Crystal record: Mo2Mn3Al (Cmmm)

Mo2Mn3Al was modelled from V2Mn3Al (Cmmm) by replacing V by Mo.

VASP relaxed the cell in r2SCAN, with PBE PAW potentials (Al, Mn_pv, Mo_sv), a 500 eV cutoff, Gaussian smearing of 0.1 eV. A copy was also relaxed with PBEsol (Quantum ESPRESSO) and the machine-learned potential PET-OMat-S.

Computing times, on virtual CPUs of a shared Intel Xeon server
Method | k-points | One run
r2SCAN (VASP) | 10×10×13 | not given
PBEsol (Quantum ESPRESSO) | 10×10×13 | 2.1 min on 8 CPUs
RPA@PBEsol (VASP) | n/a | not given
PET-OMat-S | n/a | under 1 s on 1 CPU
PBEsol+DMFT (w2dynamics) | 12×8×8 | not given
One run is the wall time to compute the 6-atom cell from scratch, at fixed geometry with those k-points, plus any analysis of its bands, orbitals and charges, which differs between methods. The RPA's time for a cell covers about twenty starts of its program, on the primitive cell and several k-meshes, which count as one run. DMFT's k-points and times are for primitive cells, which can have fewer atoms, and one run covers its bands and all the iterations of its loop.

The properties listed below are for a state with no moment on Mn. The formation energy's elemental references include antiferromagnetic fcc Mn. The density of states is a broadened average over interpolated bands, and can be 20% or more from the value at the Fermi level itself.

The crystal is orthorhombic (Cmmm). Its primitive cell in extended XYZ format, in Å:
6
Lattice="2.0836 -6.1827 0 2.0836 6.1827 0 0 0 2.9649" pbc="T T T"
Al 0 0 0
Mo 2.084 -1.993 0
Mo 2.084 1.993 0
Mn 2.084 0 1.482
Mn 2.084 -4.068 1.482
Mn 2.084 4.068 1.482

Property | Method and value
Formation energy (eV/atom) | r2SCAN gives 0.068, PBEsol gives −0.125, PET-OMat-S gives −0.128
Volume per atom (Å³) | r2SCAN gives 12.73, PBEsol gives 12.50, PET-OMat-S gives 12.92
Bulk modulus (GPa) | PET-OMat-S gives 225
Density of states at E_F (states/eV per atom) | r2SCAN gives 0.41, PBEsol gives 0.56

It has no band gap in r2SCAN, and the states at the Fermi level are mainly Mn d. Dynamical mean-field theory (PBEsol+DMFT in w2dynamics; U = 6 eV and J = 0.76 eV on Mn d; U = 3.2 eV and J = 0.53 eV on Mo d) describes the paramagnet at 600 K. Such results depend on U and J. The paramagnet is a Fermi liquid. It has a mass enhancement of 1.4 and no large unscreened d moment.

At 0 K, PET-OMat-S finds no imaginary vibration in a supercell of 12 atoms. In r2SCAN it is unstable against its elements. The RPA's numerical error is about 5 meV per atom in a crystal with a clear gap and 15 in one without (40 in a magnetic metal), or at times three times that, so it doesn't resolve smaller differences. Its formation energies count from magnetic elements whose own energies can be 0.1 to 0.2 eV per atom off. In RPA@PBEsol (VASP), at the r2SCAN geometry and so with some strain energy, this crystal's formation energy from the elements is −0.099 eV/atom.